Relaxed structures: Mg4ZrNb3N8

One point defect at a time was put into Mg4ZrNb3N8: N vacancy (next to 3 Mg, 2 Nb and 1 Zr); Nb vacancy; N interstitial. The perfect cell has 32 atoms. Its lattice was held, and the atoms relaxed.

A neutral N vacancy (next to 3 Mg, 2 Nb and 1 Zr) in Mg4ZrNb3N8 (R-3m), 32-atom cell, relaxed in r2SCAN:
31
Lattice="-3.0927 5.3567 0 6.1854 0 0 -3.0927 1.7856 -10.3016" pbc="T T T"
Mg -3.091 1.784 -10.295
N -3.089 3.541 -8.972
N -0.005 3.574 -8.978
N -4.664 6.264 -8.971
N -1.519 6.262 -8.972
Nb -1.548 2.679 -7.73
Nb 1.547 2.678 -7.717
Zr -3.094 5.358 -7.737
Nb -0.001 5.358 -7.73
N 0.013 1.818 -6.468
N 3.087 1.789 -6.451
N -1.514 4.445 -6.479
N 1.525 4.437 -6.468
Mg -3.04 3.597 -5.174
Mg -0.01 3.577 -5.159
Mg -4.633 6.246 -5.155
Mg -1.542 6.191 -5.174
N -3.07 5.343 -3.873
N -1.5 2.684 -3.824
N 0.019 5.314 -3.824
Nb -0.055 1.731 -2.56
Zr 3.081 1.792 -2.571
Nb -1.548 4.465 -2.57
Nb 1.566 4.538 -2.56
N 1.515 0.867 -1.321
N 4.633 0.897 -1.278
N -0.022 3.584 -1.333
N 3.1 3.612 -1.321
Mg 3.082 0.001 -0.002
Mg 1.534 2.685 -0.026
Mg 4.633 2.687 -0.002

A neutral N vacancy (next to 3 Mg, 2 Nb and 1 Zr) in Mg4ZrNb3N8 (R-3m), 32-atom cell, relaxed in PBEsol:
31
Lattice="-3.0771 5.3298 0 6.1543 0 0 -3.0771 1.7766 -10.276" pbc="T T T"
Mg -6.151 7.104 -10.269
N -3.074 3.521 -8.951
N -0.004 3.555 -8.952
N -1.509 6.231 -8.951
N -4.642 6.233 -8.949
Nb -1.539 2.664 -7.709
Nb 1.541 2.664 -7.703
Zr -3.077 5.33 -7.716
Nb 0.001 5.33 -7.709
N 0.014 1.81 -6.453
N -1.503 4.421 -6.462
N 1.516 4.413 -6.453
N 3.073 1.779 -6.444
Mg -3.031 3.575 -5.159
Mg -1.534 6.167 -5.159
Mg -0.003 3.555 -5.142
Mg -4.61 6.215 -5.141
N -3.06 5.32 -3.851
N -1.494 2.671 -3.816
N 0.017 5.288 -3.816
Nb -0.056 1.727 -2.551
Zr 3.071 1.78 -2.564
Nb -1.542 4.444 -2.571
Nb 1.553 4.515 -2.551
N 1.504 0.865 -1.32
N 4.612 0.89 -1.28
N -0.017 3.563 -1.336
N 3.08 3.595 -1.32
Mg -1.545 2.677 -0.001
Mg 1.528 2.671 -0.025
Mg -0.014 5.329 -0.001

A neutral Nb vacancy in Mg4ZrNb3N8 (R-3m), 32-atom cell, relaxed in r2SCAN:
{"group": "C2", "cell": {"a": 10.713, "b": 6.185, "c": 10.903, "beta": 109.12}, "sites": [["Mg", "4c", 0.0012, 0.0145, 0.7689], ["Mg", "4c", 0.0085, 0.4957, 0.2355], ["Mg", "4c", 0.2422, 0.2402, 0.2348], ["Mg", "4c", 0.2494, 0.2472, 0.7562], ["N", "4c", 0.1235, 0.5053, 0.6134], ["N", "4c", 0.1239, 0.9917, 0.6141], ["N", "4c", 0.1269, 0.26, 0.8722], ["N", "4c", 0.1289, 0.7475, 0.3868], ["N", "4c", 0.1303, 0.747, 0.8825], ["N", "4c", 0.1318, 0.2488, 0.3819], ["N", "4c", 0.134, 0.9833, 0.1283], ["N", "4c", 0.1387, 0.5049, 0.1239], ["Nb", "2b", 0, 0.7482, 0.5], ["Nb", "4c", 0.2268, 0.4672, 0.993], ["Nb", "4c", 0.2488, 0.9975, 0.4985], ["Zr", "2a", 0, 0.7814, 0], ["Zr", "2b", 0, 0.249, 0.5]]}

A neutral Nb vacancy in Mg4ZrNb3N8 (R-3m), 32-atom cell, relaxed in PBEsol:
{"group": "C2", "cell": {"a": 10.66, "b": 6.154, "c": 10.873, "beta": 109.07}, "sites": [["Mg", "4c", 0.0013, 0.0128, 0.7681], ["Mg", "4c", 0.0071, 0.4956, 0.2363], ["Mg", "4c", 0.2425, 0.2419, 0.2356], ["Mg", "4c", 0.2492, 0.2473, 0.7551], ["N", "4c", 0.1236, 0.5053, 0.6144], ["N", "4c", 0.1241, 0.9915, 0.6149], ["N", "4c", 0.1282, 0.2582, 0.8741], ["N", "4c", 0.1287, 0.7481, 0.3859], ["N", "4c", 0.1303, 0.7474, 0.8824], ["N", "4c", 0.1318, 0.2489, 0.3818], ["N", "4c", 0.1338, 0.9842, 0.1262], ["N", "4c", 0.1375, 0.5056, 0.1229], ["Nb", "2b", 0, 0.7484, 0.5], ["Nb", "4c", 0.2301, 0.4699, 0.9932], ["Nb", "4c", 0.249, 0.9977, 0.4987], ["Zr", "2a", 0, 0.7744, 0], ["Zr", "2b", 0, 0.2489, 0.5]]}

A neutral N interstitial in Mg4ZrNb3N8 (R-3m), 32-atom cell, relaxed in r2SCAN:
33
Lattice="-3.0927 5.3567 0 6.1854 0 0 -3.0927 1.7856 -10.3016" pbc="T T T"
Mg -1.604 4.412 -10.285
Mg 1.676 4.204 -10.129
N -3.049 3.478 -8.983
N -0.012 3.521 -9.023
N -4.652 6.23 -8.972
N -1.53 6.232 -9.004
Nb -0.001 5.323 -7.759
Nb -1.536 2.642 -7.745
Nb 1.534 2.622 -7.719
Zr -3.094 5.328 -7.726
N -0.007 1.782 -6.491
N 3.082 1.755 -6.486
N -1.528 4.42 -6.506
N 1.508 4.422 -6.495
Mg 1.528 0.905 -5.196
Mg 4.607 0.906 -5.201
Mg -0.045 3.56 -5.208
Mg 3.056 3.556 -5.196
N -1.574 2.695 -3.894
N 1.44 2.691 -3.885
N -3.142 5.386 -3.902
N -0.062 5.37 -3.889
Nb -1.64 4.527 -2.683
Nb 1.372 4.496 -2.685
Nb -0.037 1.809 -2.645
Zr 3.079 1.888 -2.554
N 1.463 0.9 -1.391
N 4.641 0.856 -1.418
N 0.095 3.567 -1.449
N 2.668 3.716 -1.377
N 3.953 3.415 -1.188
Mg -0.033 5.297 -0.047
Mg 3.092 5.317 -0.017

A neutral N interstitial in Mg4ZrNb3N8 (R-3m), 32-atom cell, relaxed in PBEsol:
33
Lattice="-3.0771 5.3298 0 6.1543 0 0 -3.0771 1.7766 -10.276" pbc="T T T"
Mg -1.593 4.388 -10.258
Mg 1.677 4.184 -10.097
N -3.027 3.455 -8.952
N -0.01 3.501 -8.992
N -4.629 6.197 -8.953
N -1.517 6.2 -8.985
Nb -1.525 2.627 -7.719
Nb 1.529 2.608 -7.699
Zr -3.074 5.301 -7.708
Nb 0.002 5.295 -7.74
N 3.069 1.745 -6.476
N -0.005 1.775 -6.474
N -1.517 4.396 -6.489
N 1.5 4.399 -6.48
Mg 1.516 0.9 -5.183
Mg 4.584 0.9 -5.189
Mg -0.043 3.544 -5.195
Mg 3.041 3.54 -5.182
N -1.565 2.686 -3.883
N 1.434 2.682 -3.88
N -0.069 5.348 -3.884
N -3.131 5.363 -3.891
Nb -1.63 4.502 -2.678
Nb 1.368 4.475 -2.69
Nb -0.049 1.803 -2.635
Zr 3.053 1.871 -2.557
N 1.454 0.892 -1.386
N 4.62 0.853 -1.414
N 0.083 3.546 -1.446
N 2.657 3.705 -1.382
N 3.924 3.39 -1.177
Mg -0.03 5.27 -0.052
Mg 3.08 5.298 -0.012
